Magnetic moments of Fe2AsO5 (C2/c)

The starting structure is that of Fe2PO5 (I41/amd), with P replaced by As.

Method
VASP relaxed the atoms and the lattice in PBE+U, with PBE PAW potentials (O, Fe_pv, As), a 520 eV cutoff, Gaussian smearing of 0.05 eV, U = 5.3 eV on Fe d and 4×4×4 k-points along the computed cell's own vectors. r2SCAN was run once at that geometry, with no U, from the same starting spins. The spins are collinear and spin–orbit coupling is left out, so no moment has an orbital part. An atom's moment is the part within a sphere round it, so the atoms' moments needn't add up to the cell's. In a test, such moments on V to Ni lay typically 0.2 to 0.4 μB from measured ordered moments. In a test, a search of spin orders like the one below ended with antiparallel spins for three in four known antiferromagnets, and with parallel ones for seven in eight ferromagnets.

Computing times, on virtual CPUs of a shared Intel Xeon server
Method | k-points | Work | Runs | Total CPU time
PBE+U (VASP) | 4×4×4 | 1 cell of 16 atoms, relaxed | 23 | 6 h
r2SCAN (VASP) | 4×4×4 | 1 cell of 16 atoms, fixed geometry | 1 | 49 min
A total includes any relaxation, mostly from another method's geometry, and further runs for band edges, spin states, other properties or references, whose cells and meshes can differ.

The PBE+U formation energy is against the pure elements, each relaxed by the same method but with no U on Fe. It includes the fitted corrections of Wang et al. (2021) that the Materials Project uses: −0.687 eV for each O and −2.256 eV for each Fe. In a test on known compounds, such values lay typically 0.05 eV per atom from measured enthalpies, and over 0.18 in one case of ten. It doesn't show whether the crystal is stable against other compounds.

Structure
The crystal is monoclinic (C2/c). Its 16-atom cell in JSON:
{"lattice_angstrom": [[0.0121, -5.624, 0.0565], [-5.624, 0.0121, -0.0565], [2.7536, -2.7536, -6.2807]], "species": ["O", "O", "O", "O", "O", "O", "O", "O", "O", "O", "Fe", "Fe", "Fe", "Fe", "As", "As"], "fractional": [[0.2793, 0.2796, 0.5018], [0.4717, 0.4719, 0.0018], [0.1456, 0.0984, 0.1769], [0.0981, 0.1459, 0.8267], [0.0641, 0.6668, 0.8872], [0.6053, 0.6531, 0.3267], [0.6666, 0.0643, 0.1164], [0.6869, 0.0847, 0.6164], [0.6528, 0.6056, 0.6769], [0.0844, 0.6872, 0.3872], [0.3755, 0.3758, 0.7518], [0.3755, 0.3758, 0.2518], [0.3755, 0.8758, 0.2518], [0.8755, 0.3758, 0.7518], [0.9972, 0.9974, 0.0018], [0.7538, 0.7541, 0.5018]]}

Spin moments in μB, in the same order of atoms:
PBE+U: 0.00 0.00 −0.06 0.06 0.06 −0.06 −0.06 0.06 0.06 −0.06 4.28 −4.28 −3.77 3.77 0.00 0.00
r2SCAN: 0.00 0.00 −0.09 0.09 0.09 −0.09 −0.09 0.09 0.09 −0.09 3.99 −3.99 −3.83 3.83 0.00 0.00

Results
Property | Method and value
Net spin moment of the 16-atom cell | PBE+U gives 0.00 μB, r2SCAN gives 0.00 μB
Formation energy | PBE+U gives −1.689 eV/atom
Volume | PBE+U gives 12.52 Å³ per atom

In PBE+U the state given has antiparallel spins that cancel, and a gap at the computed k-points. Its spins started with sizes of 5 μB on Fe. The crystal was first relaxed from a start with parallel spins, and two other patterns of signs were then tried at that geometry. The lower lay 35 meV per atom of Fe below the first state, so it was relaxed in its turn and was taken further. The first had parallel spins, with a net moment of 18.00 μB for this cell. An order that wasn't tried may lie lower. While the symmetry was kept, the lowest of these states had partly filled d levels and no gap. So it was relaxed again with no symmetry, which lets the d orbitals fill otherwise. That lowered it by 33 meV per atom, and gave the structure and values here. The orders weren't compared again. Any distortions of under 0.02 Å were then averaged out. The crystal started in the space group I41/amd and ended in C2/c. That change may belong to this one state at 0 K, and need not be seen in a sample.